Relaxed structures: Zr2TiGeO8

Biaxial strain was applied to Zr2TiGeO8 in the (010) plane. Positive strain is tensile. Indices refer to the conventional cell of the ordered crystal (Cm). The atoms and the rest of the lattice relaxed, so that the only stress is the imposed one.

Zr2TiGeO8 (Cm), relaxed in r2SCAN (VASP):
{"group": "Cm", "cell": {"a": 11.739, "b": 3.876, "c": 7.399, "beta": 110.88}, "sites": [["Ge", "2a", 0.4762, 0.5, 0.9809], ["O", "2a", 0.0426, 0, 0.7995], ["O", "2a", 0.0503, 0, 0.2404], ["O", "2a", 0.1867, 0, 0.6093], ["O", "2a", 0.2331, 0, 0.1026], ["O", "2a", 0.3026, 0.5, 0.4399], ["O", "2a", 0.309, 0.5, 0.8952], ["O", "2a", 0.4413, 0, 0.9614], ["O", "2a", 0.4467, 0, 0.4536], ["Ti", "2a", 0.2643, 0, 0.8858], ["Zr", "2a", 0.2491, 0, 0.3766], ["Zr", "2a", 0.498, 0.5, 0.5048]]}

Zr2TiGeO8 (Cm), -1.2% biaxial strain in the (010) plane, relaxed in r2SCAN (VASP):
{"group": "Cm", "cell": {"a": 11.607, "b": 3.914, "c": 7.307, "beta": 110.87}, "sites": [["Ge", "2a", 0.4757, 0.5, 0.9802], ["O", "2a", 0.043, 0, 0.7987], ["O", "2a", 0.0492, 0, 0.2412], ["O", "2a", 0.1873, 0, 0.6096], ["O", "2a", 0.2318, 0, 0.1027], ["O", "2a", 0.3017, 0.5, 0.438], ["O", "2a", 0.3079, 0.5, 0.8953], ["O", "2a", 0.4425, 0, 0.9614], ["O", "2a", 0.4481, 0, 0.4561], ["Ti", "2a", 0.2652, 0, 0.8861], ["Zr", "2a", 0.2511, 0, 0.3791], ["Zr", "2a", 0.4965, 0.5, 0.5016]]}

Zr2TiGeO8 (Cm), -1.2% biaxial strain in the (010) plane, relaxed in PBEsol (VASP):
{"group": "Cm", "cell": {"a": 11.512, "b": 3.9, "c": 7.312, "beta": 110.9}, "sites": [["Ge", "2a", 0.477, 0.5, 0.9801], ["O", "2a", 0.0459, 0, 0.7981], ["O", "2a", 0.0491, 0, 0.2427], ["O", "2a", 0.1877, 0, 0.6093], ["O", "2a", 0.23, 0, 0.1035], ["O", "2a", 0.302, 0.5, 0.4415], ["O", "2a", 0.307, 0.5, 0.896], ["O", "2a", 0.4422, 0, 0.9602], ["O", "2a", 0.4483, 0, 0.4529], ["Ti", "2a", 0.2627, 0, 0.886], ["Zr", "2a", 0.2515, 0, 0.3802], ["Zr", "2a", 0.4965, 0.5, 0.4996]]}

Zr2TiGeO8 (Cm), -2.4% biaxial strain in the (010) plane, relaxed in r2SCAN (VASP):
{"group": "Cm", "cell": {"a": 11.466, "b": 3.954, "c": 7.218, "beta": 110.87}, "sites": [["Ge", "2a", 0.4752, 0.5, 0.9795], ["O", "2a", 0.0433, 0, 0.798], ["O", "2a", 0.0483, 0, 0.2417], ["O", "2a", 0.1878, 0, 0.6098], ["O", "2a", 0.2305, 0, 0.1028], ["O", "2a", 0.3002, 0.5, 0.4352], ["O", "2a", 0.3065, 0.5, 0.8951], ["O", "2a", 0.4439, 0, 0.9615], ["O", "2a", 0.4499, 0, 0.4595], ["Ti", "2a", 0.2663, 0, 0.8864], ["Zr", "2a", 0.253, 0, 0.3815], ["Zr", "2a", 0.495, 0.5, 0.4989]]}

Zr2TiGeO8 (Cm), -2.4% biaxial strain in the (010) plane, relaxed in PBEsol (VASP):
{"group": "Cm", "cell": {"a": 11.372, "b": 3.943, "c": 7.224, "beta": 110.9}, "sites": [["Ge", "2a", 0.4766, 0.5, 0.9797], ["O", "2a", 0.0456, 0, 0.7971], ["O", "2a", 0.0482, 0, 0.2432], ["O", "2a", 0.1884, 0, 0.6097], ["O", "2a", 0.2286, 0, 0.1031], ["O", "2a", 0.3, 0.5, 0.4377], ["O", "2a", 0.3059, 0.5, 0.8958], ["O", "2a", 0.444, 0, 0.9609], ["O", "2a", 0.4502, 0, 0.4569], ["Ti", "2a", 0.2644, 0, 0.8864], ["Zr", "2a", 0.2533, 0, 0.3822], ["Zr", "2a", 0.4949, 0.5, 0.4974]]}

Zr2TiGeO8 (Cm), -3.6% biaxial strain in the (010) plane, relaxed in r2SCAN (VASP):
{"group": "Cm", "cell": {"a": 11.325, "b": 3.994, "c": 7.129, "beta": 110.87}, "sites": [["Ge", "2a", 0.4748, 0.5, 0.9789], ["O", "2a", 0.0435, 0, 0.7971], ["O", "2a", 0.0477, 0, 0.2421], ["O", "2a", 0.1882, 0, 0.6102], ["O", "2a", 0.2292, 0, 0.1028], ["O", "2a", 0.2982, 0.5, 0.432], ["O", "2a", 0.3051, 0.5, 0.8951], ["O", "2a", 0.4456, 0, 0.9618], ["O", "2a", 0.452, 0, 0.4628], ["Ti", "2a", 0.2676, 0, 0.887], ["Zr", "2a", 0.2549, 0, 0.3838], ["Zr", "2a", 0.4933, 0.5, 0.4964]]}

Zr2TiGeO8 (Cm), -3.6% biaxial strain in the (010) plane, relaxed in PBEsol (VASP):
{"group": "Cm", "cell": {"a": 11.233, "b": 3.986, "c": 7.135, "beta": 110.9}, "sites": [["Ge", "2a", 0.4761, 0.5, 0.9792], ["O", "2a", 0.0454, 0, 0.7962], ["O", "2a", 0.0475, 0, 0.2435], ["O", "2a", 0.1888, 0, 0.6101], ["O", "2a", 0.2274, 0, 0.1029], ["O", "2a", 0.2978, 0.5, 0.4333], ["O", "2a", 0.3044, 0.5, 0.8955], ["O", "2a", 0.4458, 0, 0.9616], ["O", "2a", 0.4526, 0, 0.4613], ["Ti", "2a", 0.2661, 0, 0.887], ["Zr", "2a", 0.2552, 0, 0.3843], ["Zr", "2a", 0.4931, 0.5, 0.4953]]}

Zr2TiGeO8 (Cm), -3.6% biaxial strain in the (010) plane, other dimensions held, relaxed in r2SCAN (VASP):
{"group": "Cm", "cell": {"a": 11.325, "b": 3.876, "c": 7.129, "beta": 110.87}, "sites": [["Ge", "2a", 0.4768, 0.5, 0.9784], ["O", "2a", 0.0468, 0, 0.7972], ["O", "2a", 0.0488, 0, 0.242], ["O", "2a", 0.1873, 0, 0.6106], ["O", "2a", 0.227, 0, 0.1034], ["O", "2a", 0.3015, 0.5, 0.4518], ["O", "2a", 0.3059, 0.5, 0.897], ["O", "2a", 0.4456, 0, 0.9595], ["O", "2a", 0.4487, 0, 0.4439], ["Ti", "2a", 0.2641, 0, 0.8868], ["Zr", "2a", 0.2528, 0, 0.3839], ["Zr", "2a", 0.4948, 0.5, 0.4955]]}

Zr2TiGeO8 (Cm), -3.6% biaxial strain in the (010) plane, other dimensions held, relaxed in PBEsol (VASP):
{"group": "Cm", "cell": {"a": 11.233, "b": 3.859, "c": 7.135, "beta": 110.9}, "sites": [["Ge", "2a", 0.4787, 0.5, 0.979], ["O", "2a", 0.0486, 0, 0.7958], ["O", "2a", 0.0487, 0, 0.2436], ["O", "2a", 0.1879, 0, 0.6108], ["O", "2a", 0.2243, 0, 0.1031], ["O", "2a", 0.3016, 0.5, 0.4557], ["O", "2a", 0.3056, 0.5, 0.8981], ["O", "2a", 0.4461, 0, 0.9594], ["O", "2a", 0.4485, 0, 0.439], ["Ti", "2a", 0.2625, 0, 0.8869], ["Zr", "2a", 0.2529, 0, 0.3845], ["Zr", "2a", 0.4946, 0.5, 0.4942]]}
